Relaxed structures: NaBeAs

The crystal structure of NaBeAs was changed from P63/mmc to P4/nmm or P-6m2. The composition was held, and the atoms and the lattice relaxed within each structure's symmetry.

NaBeAs (P63/mmc), relaxed in r2SCAN (VASP):
{"group": "P6_3/mmc", "cell": {"a": 3.813, "c": 8.846}, "sites": [["As", "2d", "1/3", "2/3", 0.75], ["Be", "2c", "1/3", "2/3", 0.25], ["Na", "2a", 0, 0, 0]]}

NaBeAs (P63/mmc), relaxed in PBEsol (VASP):
{"group": "P6_3/mmc", "cell": {"a": 3.808, "c": 8.844}, "sites": [["As", "2d", "1/3", "2/3", 0.75], ["Be", "2c", "1/3", "2/3", 0.25], ["Na", "2a", 0, 0, 0]]}

NaBeAs (P63/mmc), relaxed in PBEsol+D3(BJ) (GPAW):
{"group": "P6_3/mmc", "cell": {"a": 3.779, "c": 8.495}, "sites": [["As", "2d", "1/3", "2/3", 0.75], ["Be", "2c", "1/3", "2/3", 0.25], ["Na", "2a", 0, 0, 0]]}

NaBeAs (P63/mmc), relaxed in SCAN (GPAW):
{"group": "P6_3/mmc", "cell": {"a": 3.813, "c": 8.885}, "sites": [["As", "2d", "1/3", "2/3", 0.75], ["Be", "2c", "1/3", "2/3", 0.25], ["Na", "2a", 0, 0, 0]]}

NaBeAs (P4/nmm), relaxed in PBEsol+D3(BJ) (GPAW):
{"group": "P4/nmm", "origin": 2, "cell": {"a": 3.821, "c": 6.667}, "sites": [["As", "2c", 0.25, 0.25, 0.1988], ["Be", "2a", 0.25, 0.75, 0], ["Na", "2c", 0.25, 0.25, 0.6465]]}

NaBeAs (P4/nmm), relaxed in SCAN (GPAW):
{"group": "P4/nmm", "origin": 2, "cell": {"a": 3.888, "c": 6.829}, "sites": [["As", "2c", 0.25, 0.25, 0.1945], ["Be", "2a", 0.25, 0.75, 0], ["Na", "2c", 0.25, 0.25, 0.6497]]}

NaBeAs (P-6m2), relaxed in r2SCAN (VASP):
{"group": "P-6m2", "cell": {"a": 3.8, "c": 4.548}, "sites": [["As", "1d", "1/3", "2/3", 0.5], ["Be", "1b", 0, 0, 0.5], ["Na", "1e", "2/3", "1/3", 0]]}

NaBeAs (P-6m2), relaxed in PBEsol (VASP):
{"group": "P-6m2", "cell": {"a": 3.795, "c": 4.539}, "sites": [["As", "1d", "1/3", "2/3", 0.5], ["Be", "1b", 0, 0, 0.5], ["Na", "1e", "2/3", "1/3", 0]]}

NaBeAs (P-6m2), relaxed in PBEsol+D3(BJ) (GPAW):
{"group": "P-6m2", "cell": {"a": 3.763, "c": 4.391}, "sites": [["As", "1d", "1/3", "2/3", 0.5], ["Be", "1b", 0, 0, 0.5], ["Na", "1e", "2/3", "1/3", 0]]}

NaBeAs (P-6m2), relaxed in SCAN (GPAW):
{"group": "P-6m2", "cell": {"a": 3.802, "c": 4.554}, "sites": [["As", "1d", "1/3", "2/3", 0.5], ["Be", "1b", 0, 0, 0.5], ["Na", "1e", "2/3", "1/3", 0]]}
